Relaxed structures: Hf2Zr2NbN5

Biaxial strain was applied to Hf2Zr2NbN5 in the (110) plane. Positive strain is tensile. Indices refer to the conventional cell of the ordered crystal (I4/mmm). The atoms and the rest of the lattice relaxed, so that the only stress is the imposed one.

Hf2Zr2NbN5 (I4/mmm), unstable to distortion according to a learned potential, relaxed in r2SCAN (VASP):
{"group": "I4/mmm", "cell": {"a": 3.19, "c": 22.763}, "sites": [["Hf", "4e", 0, 0, 0.0958], ["N", "2a", 0, 0, 0], ["N", "4e", 0, 0, 0.1954], ["N", "4e", 0, 0, 0.3998], ["Nb", "2b", 0, 0, 0.5], ["Zr", "4e", 0, 0, 0.2987]]}

Hf2Zr2NbN5 (I4/mmm), -2% biaxial strain in the (110) plane, relaxed in PBE (VASP):
{"group": "Fmmm", "cell": {"a": 4.438, "b": 4.562, "c": 22.334}, "sites": [["Hf", "8i", 0, 0, 0.097], ["N", "4a", 0, 0, 0], ["N", "8i", 0, 0, 0.1969], ["N", "8i", 0, 0, 0.4002], ["Nb", "4b", 0, 0, 0.5], ["Zr", "8i", 0, 0, 0.2993]]}

Hf2Zr2NbN5 (I4/mmm), -1% biaxial strain in the (110) plane, relaxed in PBE (VASP):
{"group": "Fmmm", "cell": {"a": 4.483, "b": 4.545, "c": 22.562}, "sites": [["Hf", "8i", 0, 0, 0.0967], ["N", "4a", 0, 0, 0], ["N", "8i", 0, 0, 0.1967], ["N", "8i", 0, 0, 0.4002], ["Nb", "4b", 0, 0, 0.5], ["Zr", "8i", 0, 0, 0.2992]]}

Hf2Zr2NbN5 (I4/mmm), +1% biaxial strain in the (110) plane, relaxed in PBE (VASP):
{"group": "Fmmm", "cell": {"a": 4.513, "b": 4.574, "c": 23.018}, "sites": [["Hf", "8i", 0, 0, 0.096], ["N", "4a", 0, 0, 0], ["N", "8i", 0, 0, 0.1961], ["N", "8i", 0, 0, 0.4002], ["Nb", "4b", 0, 0, 0.5], ["Zr", "8i", 0, 0, 0.2989]]}

Hf2Zr2NbN5 (I4/mmm), +2% biaxial strain in the (110) plane, relaxed in PBE (VASP):
{"group": "Fmmm", "cell": {"a": 4.496, "b": 4.619, "c": 23.246}, "sites": [["Hf", "8i", 0, 0, 0.0956], ["N", "4a", 0, 0, 0], ["N", "8i", 0, 0, 0.1958], ["N", "8i", 0, 0, 0.4002], ["Nb", "4b", 0, 0, 0.5], ["Zr", "8i", 0, 0, 0.2988]]}

Hf2Zr2NbN5 (I4/mmm), +2% biaxial strain in the (110) plane, relaxed in r2SCAN (VASP):
{"group": "Fmmm", "cell": {"a": 4.477, "b": 4.601, "c": 23.218}, "sites": [["Hf", "8i", 0, 0, 0.0949], ["N", "4a", 0, 0, 0], ["N", "8i", 0, 0, 0.1947], ["N", "8i", 0, 0, 0.3999], ["Nb", "4b", 0, 0, 0.5], ["Zr", "8i", 0, 0, 0.2984]]}

Hf2Zr2NbN5 (I4/mmm), +2% biaxial strain in the (110) plane, other dimensions held, relaxed in PBE (VASP):
{"group": "Fmmm", "cell": {"a": 4.529, "b": 4.619, "c": 23.246}, "sites": [["Hf", "8i", 0, 0, 0.0956], ["N", "4a", 0, 0, 0], ["N", "8i", 0, 0, 0.1959], ["N", "8i", 0, 0, 0.4003], ["Nb", "4b", 0, 0, 0.5], ["Zr", "8i", 0, 0, 0.2989]]}
